Relaxed structures: Gd4SnPTe2

The P and Te atoms of Gd4SnPTe2 were arranged in different patterns on the sites that they share. All patterns used one cell of 16 atoms with 6 of these sites, and the atoms and the lattice relaxed.

Gd4SnPTe2 (P2/m), P2/m order with 46% unlike pairs, spin-polarized, relaxed in PBEsol:
{"group": "P2/m", "cell": {"a": 7.394, "b": 4.24, "c": 7.463, "beta": 109.09}, "sites": [["Gd", "2m", 0.2705, 0, 0.7773], ["Gd", "2n", 0.2565, 0.5, 0.2329], ["P", "1e", 0.5, 0.5, 0], ["Sn", "1a", 0, 0, 0], ["Te", "1f", 0, 0.5, 0.5], ["Te", "1g", 0.5, 0, 0.5]]}

Gd4SnPTe2 (P2/m), P2/m order with 46% unlike pairs, spin-polarized, relaxed in r2SCAN:
{"group": "P2/m", "cell": {"a": 7.486, "b": 4.308, "c": 7.594, "beta": 109.12}, "sites": [["Gd", "2m", 0.2706, 0, 0.7805], ["Gd", "2n", 0.254, 0.5, 0.2293], ["P", "1e", 0.5, 0.5, 0], ["Sn", "1a", 0, 0, 0], ["Te", "1f", 0, 0.5, 0.5], ["Te", "1g", 0.5, 0, 0.5]]}

Gd4SnPTe2 (Imma), C2/m order with 62% unlike pairs, spin-polarized, relaxed in r2SCAN:
{"group": "Imma", "cell": {"a": 8.684, "b": 12.292, "c": 8.685}, "sites": [["Gd", "4e", 0, 0.25, 0.5075], ["Gd", "4e", 0, 0.25, 0.9906], ["Gd", "8g", 0.25, 0.005, 0.75], ["P", "4b", 0, 0, 0.5], ["Sn", "4d", 0.25, 0.25, 0.75], ["Te", "4a", 0, 0, 0], ["Te", "4c", 0.25, 0.25, 0.25]]}

Gd4SnPTe2 (Cmmm), P2/m order with 62% unlike pairs, spin-polarized, relaxed in PBEsol:
{"group": "Cmmm", "cell": {"a": 8.721, "b": 12.053, "c": 4.167}, "sites": [["Gd", "4h", 0.2285, 0.5, 0.5], ["Gd", "4i", 0, 0.2604, 0], ["P", "2b", 0, 0.5, 0], ["Sn", "2a", 0, 0, 0], ["Te", "4f", 0.25, 0.25, 0.5]]}

Gd4SnPTe2 (Cmmm), P2/m order with 62% unlike pairs, spin-polarized, relaxed in r2SCAN:
{"group": "Cmmm", "cell": {"a": 8.75, "b": 12.212, "c": 4.28}, "sites": [["Gd", "4h", 0.2329, 0.5, 0.5], ["Gd", "4i", 0, 0.2588, 0], ["P", "2b", 0, 0.5, 0], ["Sn", "2a", 0, 0, 0], ["Te", "4f", 0.25, 0.25, 0.5]]}

Gd4SnPTe2 (Imma), C2/m order with 46% unlike pairs, spin-polarized, relaxed in PBEsol:
{"group": "Imma", "cell": {"a": 8.487, "b": 8.61, "c": 12.099}, "sites": [["Gd", "8h", 0, 0.0238, 0.7532], ["Gd", "8i", 0.2448, 0.25, 0.9881], ["P", "4d", 0.25, 0.25, 0.75], ["Sn", "4a", 0, 0, 0], ["Te", "4b", 0, 0, 0.5], ["Te", "4c", 0.25, 0.25, 0.25]]}

Gd4SnPTe2 (Imma), C2/m order with 46% unlike pairs, spin-polarized, relaxed in r2SCAN:
{"group": "Imma", "cell": {"a": 8.618, "b": 8.74, "c": 12.284}, "sites": [["Gd", "8h", 0, 0.0252, 0.7547], ["Gd", "8i", 0.2417, 0.25, 0.9876], ["P", "4d", 0.25, 0.25, 0.75], ["Sn", "4a", 0, 0, 0], ["Te", "4b", 0, 0, 0.5], ["Te", "4c", 0.25, 0.25, 0.25]]}
